Relaxed structures: HPbOI

The amount of P in a sheet of HPbOI was varied, by putting it in place of one O atom in cells of 24 and 16 atoms. In each cell the atoms and the in-plane lattice relaxed.

A sheet of HPbOI, relaxed in r2SCAN:
8
Lattice="4.2882 0 0 -2.1441 5.911 0 0 0 17.2344" pbc="T T F"
I 2.144 1.418 6.428
Pb 2.144 4.904 6.998
H 0 3.088 7.941
O 0 4.052 8.035
O 2.144 5.6 9.199
H 0 0.653 9.294
Pb 0 4.748 10.236
I 2.144 2.324 10.806

A sheet of HPbOI, relaxed in PBEsol:
8
Lattice="4.241 0 0 -2.1205 5.7877 0 0 0 17.2344" pbc="T T F"
I 2.121 1.454 6.429
Pb 2.121 4.829 7.001
H 0 2.992 7.877
O 0 3.965 8.011
O 2.121 5.486 9.223
H 0 0.671 9.358
Pb 0 4.622 10.233
I 2.121 2.209 10.806

A sheet of HPbOI, relaxed in r2SCAN+rVV10:
8
Lattice="4.2427 0 0 -2.1213 5.8725 0 0 0 17.2344" pbc="T T F"
I 2.121 1.412 6.452
Pb 2.121 4.849 6.995
H 0 3.047 7.965
O 0 4.013 8.047
O 2.121 5.577 9.187
H 0 0.67 9.269
Pb 0 4.74 10.24
I 2.121 2.305 10.782

A sheet of HPbOI, relaxed in HSEsol:
8
Lattice="4.2245 0 0 -2.1123 5.8286 0 0 0 17.2344" pbc="T T F"
I 2.112 1.431 6.454
Pb 2.112 4.853 7.013
H 0 3.038 7.913
O 0 3.998 8.036
O 2.112 5.519 9.198
H 0 0.651 9.321
Pb 0 4.665 10.221
I 2.112 2.258 10.781

A sheet of HPbOI, relaxed in HSE06:
8
Lattice="4.3135 0 0 -2.1568 5.8991 0 0 0 17.2344" pbc="T T F"
I 2.157 1.431 6.384
Pb 2.157 4.934 7.005
H 0 3.096 7.894
O 0 4.052 8.024
O 2.157 5.581 9.21
H 0 0.638 9.34
Pb 0 4.699 10.229
I 2.157 2.303 10.851

P substituting for O in a sheet of HPbOI, 16.7% P, spin-polarized, relaxed in r2SCAN:
24
Lattice="6.5945 5.9752 0 -6.5945 5.9752 0 0 0 17.2344" pbc="T T F"
I -0.014 7.264 6.422
I 4.411 7.264 6.422
I -4.396 7.317 6.475
Pb -2.214 4.901 6.94
Pb 0.016 10.877 6.94
Pb 2.198 4.931 7.183
H -0.138 3.061 7.904
H -2.061 9.036 7.904
H 2.198 9.053 7.94
O -4.396 4.043 8.013
O -0.158 4.02 8.038
O -2.04 9.995 8.038
H 2.198 7.325 8.984
H 0.051 0.625 9.222
O -2.26 5.634 9.154
H -2.249 6.601 9.222
O 0.061 11.609 9.154
P 2.198 6.116 9.711
Pb -0.227 4.662 10.242
Pb 4.623 4.662 10.242
Pb -4.396 4.832 10.163
I 2.198 2.427 10.682
I -2.206 2.365 10.908
I 0.007 8.34 10.908

P substituting for O in a sheet of HPbOI, 16.7% P, spin-polarized, relaxed in PBEsol:
24
Lattice="6.5343 5.8283 0 -6.5343 5.8283 0 0 0 17.2344" pbc="T T F"
I -4.356 7.219 6.475
I 0.01 7.154 6.481
I 4.346 7.154 6.481
Pb -2.197 4.81 6.947
Pb 0.019 10.638 6.947
Pb 2.178 4.786 7.248
H -0.16 2.938 7.847
H -2.018 8.767 7.847
H 2.178 8.812 7.885
O -0.15 3.907 8.01
O -4.356 3.962 7.984
O -2.028 9.735 8.01
H 2.178 7.143 8.934
O -2.235 5.505 9.176
O 0.057 11.334 9.176
H 0.032 0.653 9.276
H -2.21 6.481 9.276
P 2.178 6.006 9.803
Pb -0.213 4.52 10.23
Pb 4.57 4.52 10.23
Pb -4.356 4.701 10.165
I 2.178 2.303 10.664
I -2.196 2.237 10.861
I 0.018 8.065 10.861

P substituting for O in a sheet of HPbOI, 16.7% P, spin-polarized, relaxed in r2SCAN+rVV10:
24
Lattice="6.5421 5.9143 0 -6.5421 5.9143 0 0 0 17.2344" pbc="T T F"
I -0.013 7.211 6.461
I 4.375 7.211 6.461
I -4.361 7.264 6.486
Pb -2.199 4.832 6.939
Pb 0.019 10.747 6.939
Pb 2.181 4.849 7.192
H -0.142 3.005 7.917
H -2.039 8.919 7.917
O -4.361 3.999 8.022
O -0.155 3.966 8.045
H 2.181 8.947 7.956
O -2.025 9.88 8.045
H 2.181 7.256 8.948
O -2.245 5.59 9.145
O 0.064 11.505 9.145
H 0.04 0.643 9.203
H -2.221 6.557 9.203
P 2.181 6.067 9.708
Pb -0.23 4.63 10.244
Pb 4.591 4.63 10.244
Pb -4.361 4.806 10.169
I 2.181 2.391 10.669
I -2.186 2.322 10.878
I 0.005 8.236 10.878

P substituting for O in a sheet of HPbOI, 16.7% P, spin-polarized, relaxed in HSEsol:
24
Lattice="6.5045 5.8529 0 -6.5045 5.8529 0 0 0 17.2344" pbc="T T F"
I -0.016 7.15 6.457
I 4.352 7.15 6.457
I -4.336 7.197 6.485
Pb -2.19 4.798 6.965
Pb 0.021 10.651 6.965
Pb 2.168 4.824 7.097
H -0.135 2.983 7.893
H -2.033 8.836 7.893
H 2.168 8.833 7.913
O -4.336 3.941 8.028
O -0.158 3.939 8.043
O -2.01 9.792 8.043
H 2.168 7.246 9.002
H 0.076 0.629 9.248
O -2.242 5.518 9.158
H -2.244 6.482 9.248
O 0.074 11.371 9.158
P 2.168 5.955 9.571
Pb -0.231 4.575 10.229
Pb 4.567 4.575 10.229
Pb -4.336 4.694 10.169
I 2.168 2.383 10.653
I -2.163 2.29 10.955
I -0.005 8.142 10.955

P substituting for O in a sheet of HPbOI, 16.7% P, spin-polarized, relaxed in HSE06:
24
Lattice="6.5941 5.9568 0 -6.5941 5.9568 0 0 0 17.2344" pbc="T T F"
I -0.033 7.214 6.269
I 4.429 7.214 6.269
I -4.396 7.275 6.431
Pb 2.198 4.989 6.887
Pb -2.226 4.872 6.976
Pb 0.028 10.829 6.976
H -0.096 3.062 7.91
H -2.102 9.019 7.91
H 2.198 8.981 7.95
O -4.396 3.982 8.063
O -0.18 4.011 8.06
O -2.018 9.968 8.06
H 2.198 7.397 9.012
O -2.267 5.609 9.177
O 0.069 11.566 9.177
H 0.098 0.612 9.264
H -2.296 6.569 9.264
P 2.198 6.036 9.378
Pb -4.396 4.748 10.221
Pb -0.22 4.648 10.258
Pb 4.616 4.648 10.258
I 2.198 2.469 10.739
I -2.197 2.418 11.153
I -0.001 8.375 11.153

P substituting for O in a sheet of HPbOI, 25% P, spin-polarized, relaxed in r2SCAN:
16
Lattice="2.4648 6.1798 0 -8.8523 -0.3751 0 0 0 17.2344" pbc="T T F"
I -2.386 1.197 6.342
I -6.774 1.001 6.403
Pb -2.164 4.863 6.941
Pb -6.592 4.865 7.124
H -4.093 2.974 7.932
H 0.296 3.147 7.876
O 0.105 4.084 8.038
O -4.122 3.933 8.063
H 0.48 1.281 9.104
O -2.033 5.606 9.132
H -4.606 0.384 9.234
P -0.067 0.126 9.706
Pb -0.063 4.678 10.205
Pb -4.119 4.53 10.285
I -2.033 2.138 10.645
I -6.271 2.299 10.846

P substituting for O in a sheet of HPbOI, 25% P, spin-polarized, relaxed in PBEsol:
16
Lattice="2.4379 5.9971 0 -8.7863 -0.3517 0 0 0 17.2344" pbc="T T F"
I -2.347 1.223 6.407
I -6.764 1.067 6.47
Pb -2.125 4.762 6.941
Pb -6.515 4.688 7.192
H 0.258 3.001 7.798
H -4.034 2.853 7.883
O -4.114 3.823 8.029
O 0.063 3.948 7.991
H 0.448 1.26 9.064
O -2.024 5.465 9.149
H -4.596 0.432 9.288
P -0.065 0.133 9.786
Pb -0.035 4.522 10.179
Pb -4.061 4.407 10.262
I -2.045 2.035 10.643
I -6.225 2.183 10.793

P substituting for O in a sheet of HPbOI, 25% P, spin-polarized, relaxed in r2SCAN+rVV10:
16
Lattice="2.4174 6.0494 0 -8.7944 -0.3223 0 0 0 17.2344" pbc="T T F"
I -2.341 1.211 6.376
I -6.706 1.069 6.454
Pb -2.149 4.759 6.934
Pb -6.545 4.751 7.137
H 0.231 3.037 7.86
H -4.11 2.913 7.955
O 0.061 3.977 8.03
O -4.131 3.875 8.068
H 0.429 1.293 9.065
O -2.036 5.525 9.118
H -4.542 0.437 9.208
P -0.071 0.134 9.7
Pb -0.08 4.581 10.204
Pb -4.094 4.519 10.284
I -2.077 2.088 10.639
I -6.245 2.269 10.844
